Relaxed structures: Sr2Pd3InGe4

One point defect at a time was put into Sr2Pd3InGe4: Sr vacancy; O interstitial. The perfect cell has 30 atoms. Its lattice was held, and the atoms relaxed.

Sr2Pd3InGe4 (P-4m2), relaxed in r2SCAN:
{"group": "P-4m2", "cell": {"a": 4.381, "c": 10.782}, "sites": [["Ge", "1c", 0.5, 0.5, 0.5], ["Ge", "1d", 0, 0, 0.5], ["Ge", "2g", 0, 0.5, 0.149], ["In", "1b", 0.5, 0.5, 0], ["Pd", "1a", 0, 0, 0], ["Pd", "2g", 0, 0.5, 0.3813], ["Sr", "2g", 0, 0.5, 0.7403]]}

Sr2Pd3InGe4 (P-4m2), relaxed in PBEsol:
{"group": "P-4m2", "cell": {"a": 4.338, "c": 10.728}, "sites": [["Ge", "1c", 0.5, 0.5, 0.5], ["Ge", "1d", 0, 0, 0.5], ["Ge", "2g", 0, 0.5, 0.1494], ["In", "1b", 0.5, 0.5, 0], ["Pd", "1a", 0, 0, 0], ["Pd", "2g", 0, 0.5, 0.3801], ["Sr", "2g", 0, 0.5, 0.7409]]}

A neutral Sr vacancy in Sr2Pd3InGe4 (P-4m2), 30-atom cell, relaxed in r2SCAN:
29
Lattice="4.3807 4.3807 0 -4.3807 8.7614 0 0 0 10.782" pbc="T T T"
In 2.117 2.201 0.073
In 2.264 6.56 0.073
Ge -2.162 4.378 1.6
Ge 2.19 4.381 1.631
Ge -2.219 8.764 1.6
Sr 0.02 6.565 2.793
Sr -0.02 10.958 2.793
Pd -2.185 4.394 4.105
Pd 2.19 4.381 4.122
Pd -2.196 8.748 4.105
Ge 2.136 2.177 5.338
Ge 2.245 6.584 5.338
Ge 0.003 0.041 5.364
Ge -0.003 4.34 5.364
Ge -2.19 6.571 5.394
Ge 0 8.761 5.389
Pd 0 2.19 6.704
Pd 0.022 6.56 6.656
Pd -0.022 10.963 6.656
Sr -2.193 4.39 7.989
Sr 2.19 4.381 7.989
Sr -2.188 8.752 7.989
Ge 0 2.19 9.191
Ge 0.04 6.577 9.195
Ge -0.04 10.946 9.195
Pd 0 4.411 10.764
In -2.19 6.571 10.774
Pd 0 8.761 10.767
Pd 0 13.112 10.764

A neutral Sr vacancy in Sr2Pd3InGe4 (P-4m2), 30-atom cell, relaxed in PBEsol:
29
Lattice="4.3384 4.3384 0 -4.3384 8.6768 0 0 0 10.7279" pbc="T T T"
In 2.108 2.182 0.061
In 2.23 6.495 0.061
Ge -2.123 4.33 1.597
Ge 2.169 4.338 1.628
Ge -2.215 8.685 1.597
Sr 0.016 6.51 2.771
Sr -0.016 10.844 2.771
Pd 2.169 4.338 4.089
Pd -2.165 4.352 4.074
Pd -2.174 8.663 4.074
Ge 0.001 0.028 5.34
Ge 2.131 2.158 5.316
Ge -0.001 4.311 5.34
Ge 2.208 6.519 5.316
Ge -2.169 6.508 5.37
Ge 0 8.677 5.362
Pd 0.016 6.501 6.642
Pd -0.016 10.852 6.642
Pd 0 2.169 6.671
Sr -2.169 4.347 7.955
Sr 2.169 4.338 7.951
Sr -2.169 8.668 7.955
Ge 0 2.169 9.136
Ge 0.036 6.517 9.143
Ge -0.036 10.836 9.143
Pd 0.008 4.366 10.706
In -2.169 6.508 10.724
Pd 0 8.677 10.719
Pd -0.008 12.988 10.706

A neutral O interstitial in Sr2Pd3InGe4 (P-4m2), 30-atom cell, relaxed in r2SCAN:
31
Lattice="4.3807 4.3807 0 -4.3807 8.7614 0 0 0 10.782" pbc="T T T"
Ge 2.302 4.298 1.475
Ge 2.079 8.703 1.475
Ge -2.19 8.691 1.63
Sr 0 10.881 2.749
Sr 0.008 2.142 2.759
Sr -0.008 6.478 2.759
O 0 4.31 3.799
Pd 2.292 4.314 4.01
Pd 2.089 8.687 4.01
Pd -2.19 8.691 4.14
Ge -2.232 6.469 5.361
Ge 2.19 6.5 5.367
Ge 0.04 8.734 5.363
Ge -2.149 10.913 5.361
Ge -0.04 13.028 5.363
Ge 0 4.31 5.614
Pd 0.018 2.092 6.612
Pd -0.018 6.529 6.612
Pd 0 10.881 6.689
Sr -2.19 8.691 7.91
Sr 2.222 4.312 7.999
Sr 2.159 8.689 7.999
Ge 0.005 2.107 9.116
Ge -0.005 6.513 9.116
Ge 0 10.881 9.162
In 2.19 6.5 10.713
In -2.166 6.553 10.744
Pd -4.314 8.684 10.734
Pd -0.067 8.697 10.734
In -2.215 10.828 10.744
Pd 0 4.31 10.755

A neutral O interstitial in Sr2Pd3InGe4 (P-4m2), 30-atom cell, relaxed in PBEsol:
31
Lattice="4.3384 4.3384 0 -4.3384 8.6768 0 0 0 10.7279" pbc="T T T"
Ge 2.273 4.255 1.484
Ge 2.066 8.621 1.484
Ge -2.169 8.607 1.617
Sr 0.006 2.109 2.736
Sr -0.006 6.428 2.736
Sr 0 10.776 2.736
O 0 4.268 3.747
Pd 2.256 4.272 3.988
Pd 2.082 8.603 3.988
Pd -2.169 8.607 4.095
Ge -2.2 6.414 5.333
Ge 2.169 6.438 5.342
Ge 0.031 8.644 5.333
Ge -2.138 10.8 5.333
Ge -0.031 12.908 5.333
Ge 0 4.268 5.585
Pd 0.016 2.068 6.6
Pd -0.016 6.469 6.6
Pd 0 10.776 6.655
Sr -2.169 8.607 7.879
Sr 2.2 4.269 7.961
Sr 2.138 8.606 7.961
Ge 0.003 2.091 9.073
Ge -0.003 6.446 9.073
Ge 0 10.776 9.106
Pd 0 4.268 10.708
In 2.169 6.438 10.666
In -2.149 6.485 10.689
Pd -4.28 8.598 10.678
Pd -0.058 8.615 10.678
In -2.189 10.729 10.689
